Relaxed structures: GaP

The amount of Ge in GaP was varied, by putting it in place of one Ga atom in cells of 32, 16 and 8 atoms. In each cell the atoms and the lattice relaxed.

GaP (F-43m), relaxed in PBE+D3(BJ) (GPAW):
{"group": "F-43m", "cell": {"a": 5.488}, "sites": [["Ga", "4a", 0, 0, 0], ["P", "4d", 0.25, 0.25, 0.75]]}

Ge substituting for Ga in GaP (F-43m), 6.25% Ge, relaxed in r2SCAN (our DFT code):
{"group": "I-43m", "cell": {"a": 10.914}, "sites": [["Ga", "6b", 0, 0, 0.5], ["Ga", "24g", 0.0014, 0.2505, 0.7495], ["Ge", "2a", 0, 0, 0], ["P", "8c", 0.1264, 0.1264, 0.1264], ["P", "24g", 0.1247, 0.3749, 0.3749]]}

Ge substituting for Ga in GaP (F-43m), 6.25% Ge, relaxed in PBEsol (our DFT code):
{"group": "I-43m", "cell": {"a": 10.886}, "sites": [["Ga", "6b", 0, 0, 0.5], ["Ga", "24g", 0.0016, 0.2505, 0.7495], ["Ge", "2a", 0, 0, 0], ["P", "8c", 0.1263, 0.1263, 0.1263], ["P", "24g", 0.1246, 0.3748, 0.3748]]}

Ge substituting for Ga in GaP (F-43m), 6.25% Ge, relaxed in PBE+D3(BJ) (GPAW):
{"group": "I-43m", "cell": {"a": 11.001}, "sites": [["Ga", "6b", 0, 0, 0.5], ["Ga", "24g", 0.001, 0.2505, 0.7495], ["Ge", "2a", 0, 0, 0], ["P", "8c", 0.1265, 0.1265, 0.1265], ["P", "24g", 0.1247, 0.375, 0.375]]}

Ge substituting for Ga in GaP (F-43m), 12.5% Ge, relaxed in r2SCAN (our DFT code):
{"group": "F-43m", "cell": {"a": 10.932}, "sites": [["Ga", "4b", 0, 0, 0.5], ["Ga", "24g", 0.0009, 0.25, 0.25], ["Ge", "4a", 0, 0, 0], ["P", "16e", 0.1249, 0.1249, 0.3751], ["P", "16e", 0.1268, 0.1268, 0.8732]]}

Ge substituting for Ga in GaP (F-43m), 12.5% Ge, relaxed in PBEsol (our DFT code):
{"group": "F-43m", "cell": {"a": 10.907}, "sites": [["Ga", "4b", 0, 0, 0.5], ["Ga", "24g", 0.0013, 0.25, 0.25], ["Ge", "4a", 0, 0, 0], ["P", "16e", 0.1248, 0.1248, 0.3752], ["P", "16e", 0.1268, 0.1268, 0.8732]]}

Ge substituting for Ga in GaP (F-43m), 12.5% Ge, relaxed in PBE+D3(BJ) (GPAW):
{"group": "F-43m", "cell": {"a": 11.007}, "sites": [["Ga", "4b", 0, 0, 0.5], ["Ga", "24g", 0.0012, 0.25, 0.25], ["Ge", "4a", 0, 0, 0], ["P", "16e", 0.1248, 0.1248, 0.3752], ["P", "16e", 0.1263, 0.1263, 0.8737]]}

Ge substituting for Ga in GaP (F-43m), 25% Ge, relaxed in r2SCAN (our DFT code):
{"group": "P-43m", "cell": {"a": 5.488}, "sites": [["Ga", "3c", 0, 0.5, 0.5], ["Ge", "1a", 0, 0, 0], ["P", "4e", 0.2541, 0.2541, 0.2541]]}

Ge substituting for Ga in GaP (F-43m), 25% Ge, relaxed in PBEsol (our DFT code):
{"group": "P-43m", "cell": {"a": 5.468}, "sites": [["Ga", "3c", 0, 0.5, 0.5], ["Ge", "1a", 0, 0, 0], ["P", "4e", 0.2539, 0.2539, 0.2539]]}

Ge substituting for Ga in GaP (F-43m), 25% Ge, relaxed in PBE+D3(BJ) (GPAW):
{"group": "P-43m", "cell": {"a": 5.518}, "sites": [["Ga", "3c", 0, 0.5, 0.5], ["Ge", "1a", 0, 0, 0], ["P", "4e", 0.2529, 0.2529, 0.2529]]}
